Ag4Hg2Si2SeSTe6 (P1)

This crystal was modelled from Ag2CdSiSTe3 (Cm) by rearranging the Ag and Cd atoms into a pattern of space group P1, then replacing 50% of the S by Se in an ordered pattern, then replacing Cd by Hg.

The geometry is from PBEsol (VASP, 450 eV cutoff). Single-point runs followed with the hybrid HSE06 (VASP). Values from the machine-learned potential MACE-MPA-0 follow a separate relaxation.

Computing times, on virtual CPUs of a shared Intel Xeon server
Method | k-points | One run
PBEsol (VASP) | 4×4×3 | not given
r2SCAN (GPAW) | 4×4×3 | 24 min on 8 CPUs
PBE0 (VASP) | 2×2×2 | not given
HSE06 (VASP) | 2×2×2 | not given
MACE-MPA-0 | n/a | under 1 s on 1 CPU
One run is the wall time to compute the 16-atom cell from scratch, at fixed geometry with those k-points, plus any analysis of its bands, orbitals and charges, which differs between methods.

Spin-orbit coupling is left out of the properties listed below, though the crystal holds Hg and Te. The formation energy's elemental references include the S8 molecule.

The crystal is triclinic, P1 (No. 1), with a = 7.435 Å, b = 7.453 Å, c = 8.684 Å, α = 89.4°, β = 89.2°, γ = 72.2°. Its sites are Si (0.233, 0.241, 0.777), (0.734, 0.723, 0.283); Se (0.125, 0.124, 0.998); S (0.632, 0.629, 0.489); Ag (0.734, 0.283, 0.510), (0.225, 0.758, 0.994), (0.285, 0.717, 0.500), (0.742, 0.728, 0.749); Hg (0.739, 0.241, 0.000), (0.234, 0.245, 0.282); Te (0.110, 0.097, 0.551), (0.608, 0.631, 0.033), (0.091, 0.638, 0.258), (0.591, 0.116, 0.747), (0.635, 0.085, 0.274), (0.127, 0.592, 0.749).

At 0 K, MACE-MPA-0 finds no imaginary vibration at the zone centre.

Method | Band gap (eV) | Formation energy (eV/atom) | Volume per atom (Å³) | Bulk modulus (GPa)
PBEsol | 0.07 | −0.111 | 28.62 | n/a
HSE06 | 0.64 | n/a | n/a | n/a
MACE-MPA-0 | n/a | −0.171 | 30.81 | 34

r2SCAN in the program VASP has no result, as its relaxation didn't settle in 14 steps. SCAN+rVV10 in the program VASP has no result, as its relaxation didn't settle in 14 steps.